Relaxed structures: HfSTe

In HfSTe, every Hf atom was replaced by Pd or Pt. Each began in the structure of HfSTe, and the atoms and the lattice relaxed within its symmetry.

HfSTe (P3m1), relaxed in PBE+D3(BJ) (VASP):
{"group": "P3m1", "cell": {"a": 3.734, "c": 6.241}, "sites": [["Hf", "1b", "1/3", "2/3", 0.0314], ["S", "1a", 0, 0, 0.2435], ["Te", "1c", "2/3", "1/3", 0.7251]]}

HfSTe (P3m1), relaxed in LDA (Quantum ESPRESSO):
{"group": "P3m1", "cell": {"a": 3.685, "c": 6.18}, "sites": [["Hf", "1b", "1/3", "2/3", 0.0314], ["S", "1a", 0, 0, 0.2446], ["Te", "1c", "2/3", "1/3", 0.724]]}

HfSTe (P3m1), relaxed in r2SCAN+rVV10 (VASP):
{"group": "P3m1", "cell": {"a": 3.794, "c": 6.378}, "sites": [["Hf", "1b", "1/3", "2/3", 0.0305], ["S", "1a", 0, 0, 0.2322], ["Te", "1c", "2/3", "1/3", 0.7372]]}

PdSTe (P3m1), relaxed in PBE+D3(BJ) (VASP):
{"group": "P3m1", "cell": {"a": 3.815, "c": 4.705}, "sites": [["Pd", "1b", "1/3", "2/3", 0.0203], ["S", "1a", 0, 0, 0.2699], ["Te", "1c", "2/3", "1/3", 0.7098]]}

PdSTe (P3m1), relaxed in LDA (Quantum ESPRESSO):
{"group": "P3m1", "cell": {"a": 3.789, "c": 4.677}, "sites": [["Pd", "1b", "1/3", "2/3", 0.0235], ["S", "1a", 0, 0, 0.2665], ["Te", "1c", "2/3", "1/3", 0.71]]}

PtSTe (P3m1), relaxed in PBE+D3(BJ) (VASP):
{"group": "P3m1", "cell": {"a": 3.836, "c": 4.736}, "sites": [["Pt", "1b", "1/3", "2/3", 0.0188], ["S", "1a", 0, 0, 0.2628], ["Te", "1c", "2/3", "1/3", 0.7183]]}

PtSTe (P3m1), relaxed in LDA (Quantum ESPRESSO):
{"group": "P3m1", "cell": {"a": 3.812, "c": 4.704}, "sites": [["Pt", "1b", "1/3", "2/3", 0.0222], ["S", "1a", 0, 0, 0.2605], ["Te", "1c", "2/3", "1/3", 0.7173]]}

PtSTe (P3m1), relaxed in r2SCAN+rVV10 (VASP):
{"group": "P3m1", "cell": {"a": 3.83, "c": 4.956}, "sites": [["Pt", "1b", "1/3", "2/3", 0.0166], ["S", "1a", 0, 0, 0.2529], ["Te", "1c", "2/3", "1/3", 0.7305]]}

PdSTe (P3m1), held on the lattice of HfSTe, relaxed in PBE+D3(BJ) (VASP):
{"group": "P3m1", "cell": {"a": 3.734, "c": 6.241}, "sites": [["Pd", "1b", "1/3", "2/3", 0.0169], ["S", "1a", 0, 0, 0.2095], ["Te", "1c", "2/3", "1/3", 0.7736]]}

PdSTe (P3m1), held on the lattice of HfSTe, relaxed in LDA (Quantum ESPRESSO):
{"group": "P3m1", "cell": {"a": 3.685, "c": 6.18}, "sites": [["Pd", "1b", "1/3", "2/3", 0.0198], ["S", "1a", 0, 0, 0.2087], ["Te", "1c", "2/3", "1/3", 0.7715]]}
